Relaxed structures: MgAuZn2

In MgAuZn2, every Au atom was replaced by Cu, Ag or Cd. Each began in the structure of MgAuZn2, and the atoms and the lattice relaxed within its symmetry.

MgAuZn2 (I4/mmm), relaxed in LDA (GPAW):
{"group": "I4/mmm", "cell": {"a": 3.959, "c": 7.603}, "sites": [["Au", "2b", 0, 0, 0.5], ["Mg", "2a", 0, 0, 0], ["Zn", "4d", 0, 0.5, 0.25]]}

MgAuZn2 (I4/mmm), relaxed in BEEF-vdW (VASP):
{"group": "I4/mmm", "cell": {"a": 4.089, "c": 8.09}, "sites": [["Au", "2b", 0, 0, 0.5], ["Mg", "2a", 0, 0, 0], ["Zn", "4d", 0, 0.5, 0.25]]}

MgAuZn2 (I4/mmm), relaxed in SCAN (VASP):
{"group": "I4/mmm", "cell": {"a": 3.977, "c": 7.618}, "sites": [["Au", "2b", 0, 0, 0.5], ["Mg", "2a", 0, 0, 0], ["Zn", "4d", 0, 0.5, 0.25]]}

MgAuZn2 (I4/mmm), relaxed in HSE12 (our DFT code):
{"group": "I4/mmm", "cell": {"a": 4.084, "c": 7.676}, "sites": [["Au", "2b", 0, 0, 0.5], ["Mg", "2a", 0, 0, 0], ["Zn", "4d", 0, 0.5, 0.25]]}

MgCuZn2 (I4/mmm), unstable to distortion according to a learned potential, relaxed in PBEsol (our DFT code):
{"group": "I4/mmm", "cell": {"a": 3.901, "c": 7.474}, "sites": [["Cu", "2b", 0, 0, 0.5], ["Mg", "2a", 0, 0, 0], ["Zn", "4d", 0, 0.5, 0.25]]}

MgCuZn2 (I4/mmm), unstable to distortion according to a learned potential, relaxed in LDA (GPAW):
{"group": "I4/mmm", "cell": {"a": 3.831, "c": 7.403}, "sites": [["Cu", "2b", 0, 0, 0.5], ["Mg", "2a", 0, 0, 0], ["Zn", "4d", 0, 0.5, 0.25]]}

MgCuZn2 (I4/mmm), unstable to distortion according to a learned potential, relaxed in BEEF-vdW (VASP):
{"group": "I4/mmm", "cell": {"a": 3.982, "c": 7.829}, "sites": [["Cu", "2b", 0, 0, 0.5], ["Mg", "2a", 0, 0, 0], ["Zn", "4d", 0, 0.5, 0.25]]}

MgCuZn2 (I4/mmm), unstable to distortion according to a learned potential, relaxed in SCAN (VASP):
{"group": "I4/mmm", "cell": {"a": 3.916, "c": 7.323}, "sites": [["Cu", "2b", 0, 0, 0.5], ["Mg", "2a", 0, 0, 0], ["Zn", "4d", 0, 0.5, 0.25]]}

MgCuZn2 (I4/mmm), unstable to distortion according to a learned potential, relaxed in HSE12 (our DFT code):
{"group": "I4/mmm", "cell": {"a": 4.032, "c": 7.402}, "sites": [["Cu", "2b", 0, 0, 0.5], ["Mg", "2a", 0, 0, 0], ["Zn", "4d", 0, 0.5, 0.25]]}

MgCuZn2 (I4/mmm), unstable to distortion according to a learned potential, relaxed in HSE06 (our DFT code):
{"group": "I4/mmm", "cell": {"a": 4.029, "c": 7.415}, "sites": [["Cu", "2b", 0, 0, 0.5], ["Mg", "2a", 0, 0, 0], ["Zn", "4d", 0, 0.5, 0.25]]}

MgAgZn2 (I4/mmm), relaxed in LDA (GPAW):
{"group": "I4/mmm", "cell": {"a": 3.939, "c": 7.745}, "sites": [["Ag", "2b", 0, 0, 0.5], ["Mg", "2a", 0, 0, 0], ["Zn", "4d", 0, 0.5, 0.25]]}

MgAgZn2 (I4/mmm), relaxed in BEEF-vdW (VASP):
{"group": "I4/mmm", "cell": {"a": 4.065, "c": 8.418}, "sites": [["Ag", "2b", 0, 0, 0.5], ["Mg", "2a", 0, 0, 0], ["Zn", "4d", 0, 0.5, 0.25]]}

MgAgZn2 (I4/mmm), relaxed in SCAN (VASP):
{"group": "I4/mmm", "cell": {"a": 3.982, "c": 7.868}, "sites": [["Ag", "2b", 0, 0, 0.5], ["Mg", "2a", 0, 0, 0], ["Zn", "4d", 0, 0.5, 0.25]]}

MgCdZn2 (I4/mmm), unstable to distortion according to a learned potential, relaxed in PBEsol (our DFT code):
{"group": "I4/mmm", "cell": {"a": 4.182, "c": 7.927}, "sites": [["Cd", "2b", 0, 0, 0.5], ["Mg", "2a", 0, 0, 0], ["Zn", "4d", 0, 0.5, 0.25]]}

MgCdZn2 (I4/mmm), unstable to distortion according to a learned potential, relaxed in LDA (GPAW):
{"group": "I4/mmm", "cell": {"a": 4.107, "c": 7.793}, "sites": [["Cd", "2b", 0, 0, 0.5], ["Mg", "2a", 0, 0, 0], ["Zn", "4d", 0, 0.5, 0.25]]}

MgCdZn2 (I4/mmm), unstable to distortion according to a learned potential, relaxed in BEEF-vdW (VASP):
{"group": "I4/mmm", "cell": {"a": 4.324, "c": 8.206}, "sites": [["Cd", "2b", 0, 0, 0.5], ["Mg", "2a", 0, 0, 0], ["Zn", "4d", 0, 0.5, 0.25]]}

MgCdZn2 (I4/mmm), unstable to distortion according to a learned potential, relaxed in SCAN (VASP):
{"group": "I4/mmm", "cell": {"a": 4.166, "c": 7.907}, "sites": [["Cd", "2b", 0, 0, 0.5], ["Mg", "2a", 0, 0, 0], ["Zn", "4d", 0, 0.5, 0.25]]}

MgCdZn2 (I4/mmm), unstable to distortion according to a learned potential, relaxed in HSE12 (our DFT code):
{"group": "I4/mmm", "cell": {"a": 4.211, "c": 8.267}, "sites": [["Cd", "2b", 0, 0, 0.5], ["Mg", "2a", 0, 0, 0], ["Zn", "4d", 0, 0.5, 0.25]]}

MgCdZn2 (I4/mmm), unstable to distortion according to a learned potential, relaxed in HSE06 (our DFT code):
{"group": "I4/mmm", "cell": {"a": 4.214, "c": 8.271}, "sites": [["Cd", "2b", 0, 0, 0.5], ["Mg", "2a", 0, 0, 0], ["Zn", "4d", 0, 0.5, 0.25]]}

MgCdZn2 (I4/mmm), held on the lattice of MgAuZn2, relaxed in r2SCAN (our DFT code):
{"group": "I4/mmm", "cell": {"a": 4.021, "c": 7.751}, "sites": [["Cd", "2b", 0, 0, 0.5], ["Mg", "2a", 0, 0, 0], ["Zn", "4d", 0, 0.5, 0.25]]}

MgCdZn2 (started in I4/mmm), held on the lattice of MgAuZn2, relaxed in PBEsol (our DFT code):
{"group": "Immm", "cell": {"a": 4.004, "b": 4.006, "c": 7.717}, "sites": [["Cd", "2c", 0, 0, 0.5], ["Mg", "2a", 0, 0, 0], ["Zn", "4j", 0, 0.5, 0.25]]}

MgCdZn2 (I4/mmm), held on the lattice of MgAuZn2, relaxed in LDA (GPAW):
{"group": "I4/mmm", "cell": {"a": 3.959, "c": 7.603}, "sites": [["Cd", "2b", 0, 0, 0.5], ["Mg", "2a", 0, 0, 0], ["Zn", "4d", 0, 0.5, 0.25]]}

MgCdZn2 (I4/mmm), held on the lattice of MgAuZn2, relaxed in BEEF-vdW (VASP):
{"group": "I4/mmm", "cell": {"a": 4.089, "c": 8.09}, "sites": [["Cd", "2b", 0, 0, 0.5], ["Mg", "2a", 0, 0, 0], ["Zn", "4d", 0, 0.5, 0.25]]}

MgCdZn2 (I4/mmm), held on the lattice of MgAuZn2, relaxed in SCAN (VASP):
{"group": "I4/mmm", "cell": {"a": 3.977, "c": 7.618}, "sites": [["Cd", "2b", 0, 0, 0.5], ["Mg", "2a", 0, 0, 0], ["Zn", "4d", 0, 0.5, 0.25]]}

MgCdZn2 (I4/mmm), held on the lattice of MgAuZn2, relaxed in HSE12 (our DFT code):
{"group": "I4/mmm", "cell": {"a": 4.083, "c": 7.671}, "sites": [["Cd", "2b", 0, 0, 0.5], ["Mg", "2a", 0, 0, 0], ["Zn", "4d", 0, 0.5, 0.25]]}

MgCdZn2 (I4/mmm), held on the lattice of MgAuZn2, relaxed in HSE06 (our DFT code):
{"group": "I4/mmm", "cell": {"a": 4.084, "c": 7.697}, "sites": [["Cd", "2b", 0, 0, 0.5], ["Mg", "2a", 0, 0, 0], ["Zn", "4d", 0, 0.5, 0.25]]}
